Relaxed structures: MnPd

The amount of Ag in MnPd was varied, by putting it in place of one Mn atom in cells of 32, 16 and 8 atoms. In each cell the atoms and the lattice relaxed.

MnPd (Pm-3m), spin-polarized, not the ground state, relaxed in AM05 (VASP):
{"group": "Pm-3m", "cell": {"a": 3.069}, "sites": [["Mn", "1a", 0, 0, 0], ["Pd", "1b", 0.5, 0.5, 0.5]]}

MnPd (Pm-3m), spin-polarized, not the ground state, relaxed in SCAN (VASP):
{"group": "Pm-3m", "cell": {"a": 3.103}, "sites": [["Mn", "1a", 0, 0, 0], ["Pd", "1b", 0.5, 0.5, 0.5]]}

MnPd (Pm-3m), spin-polarized, not the ground state, relaxed in vdW-DF (SIESTA):
{"group": "Pm-3m", "cell": {"a": 3.174}, "sites": [["Mn", "1a", 0, 0, 0], ["Pd", "1b", 0.5, 0.5, 0.5]]}

Ag substituting for Mn in MnPd (Pm-3m), 6.25% Ag, spin-polarized, not the ground state, relaxed in r2SCAN (our DFT code):
{"group": "Fm-3m", "cell": {"a": 12.46}, "sites": [["Ag", "4a", 0, 0, 0], ["Mn", "4b", 0, 0, 0.5], ["Mn", "8c", 0.25, 0.25, 0.25], ["Mn", "24d", 0, 0.25, 0.25], ["Mn", "24e", 0, 0, 0.2476], ["Pd", "32f", 0.1242, 0.1242, 0.3758], ["Pd", "32f", 0.128, 0.128, 0.128]]}

Ag substituting for Mn in MnPd (Pm-3m), 6.25% Ag, spin-polarized, not the ground state, relaxed in PBEsol (our DFT code):
{"group": "Fm-3m", "cell": {"a": 12.292}, "sites": [["Ag", "4a", 0, 0, 0], ["Mn", "4b", 0, 0, 0.5], ["Mn", "8c", 0.25, 0.25, 0.25], ["Mn", "24d", 0, 0.25, 0.25], ["Mn", "24e", 0, 0, 0.2471], ["Pd", "32f", 0.1242, 0.1242, 0.3758], ["Pd", "32f", 0.1285, 0.1285, 0.1285]]}

Ag substituting for Mn in MnPd (Pm-3m), 12.5% Ag, spin-polarized, not the ground state, relaxed in r2SCAN (our DFT code):
{"group": "Pm-3m", "cell": {"a": 6.237}, "sites": [["Ag", "1a", 0, 0, 0], ["Mn", "1b", 0.5, 0.5, 0.5], ["Mn", "3c", 0, 0.5, 0.5], ["Mn", "3d", 0, 0, 0.5], ["Pd", "8g", 0.2543, 0.2543, 0.2543]]}

Ag substituting for Mn in MnPd (Pm-3m), 12.5% Ag, spin-polarized, not the ground state, relaxed in PBEsol (our DFT code):
{"group": "Pm-3m", "cell": {"a": 6.155}, "sites": [["Ag", "1a", 0, 0, 0], ["Mn", "1b", 0.5, 0.5, 0.5], ["Mn", "3c", 0, 0.5, 0.5], ["Mn", "3d", 0, 0, 0.5], ["Pd", "8g", 0.2553, 0.2553, 0.2553]]}

Ag substituting for Mn in MnPd (Pm-3m), 25% Ag, spin-polarized, not the ground state, relaxed in r2SCAN (our DFT code):
{"group": "Im-3m", "cell": {"a": 6.266}, "sites": [["Ag", "2a", 0, 0, 0], ["Mn", "6b", 0, 0, 0.5], ["Pd", "8c", 0.25, 0.25, 0.25]]}

Ag substituting for Mn in MnPd (Pm-3m), 25% Ag, spin-polarized, not the ground state, relaxed in PBEsol (our DFT code):
{"group": "Im-3m", "cell": {"a": 6.175}, "sites": [["Ag", "2a", 0, 0, 0], ["Mn", "6b", 0, 0, 0.5], ["Pd", "8c", 0.25, 0.25, 0.25]]}

Ag substituting for Mn in MnPd (Pm-3m), 25% Ag, spin-polarized, not the ground state, relaxed in AM05 (VASP):
{"group": "Im-3m", "cell": {"a": 6.169}, "sites": [["Ag", "2a", 0, 0, 0], ["Mn", "6b", 0, 0, 0.5], ["Pd", "8c", 0.25, 0.25, 0.25]]}

Ag substituting for Mn in MnPd (Pm-3m), 25% Ag, spin-polarized, not the ground state, relaxed in SCAN (VASP):
{"group": "Im-3m", "cell": {"a": 6.24}, "sites": [["Ag", "2a", 0, 0, 0], ["Mn", "6b", 0, 0, 0.5], ["Pd", "8c", 0.25, 0.25, 0.25]]}

Ag substituting for Mn in MnPd (Pm-3m), 25% Ag, spin-polarized, not the ground state, relaxed in HSE06 (our DFT code):
{"group": "Im-3m", "cell": {"a": 6.32}, "sites": [["Ag", "2a", 0, 0, 0], ["Mn", "6b", 0, 0, 0.5], ["Pd", "8c", 0.25, 0.25, 0.25]]}

Ag substituting for Mn in MnPd (Pm-3m), 25% Ag, spin-polarized, not the ground state, relaxed in vdW-DF (SIESTA):
{"group": "Im-3m", "cell": {"a": 6.407}, "sites": [["Ag", "2a", 0, 0, 0], ["Mn", "6b", 0, 0, 0.5], ["Pd", "8c", 0.25, 0.25, 0.25]]}
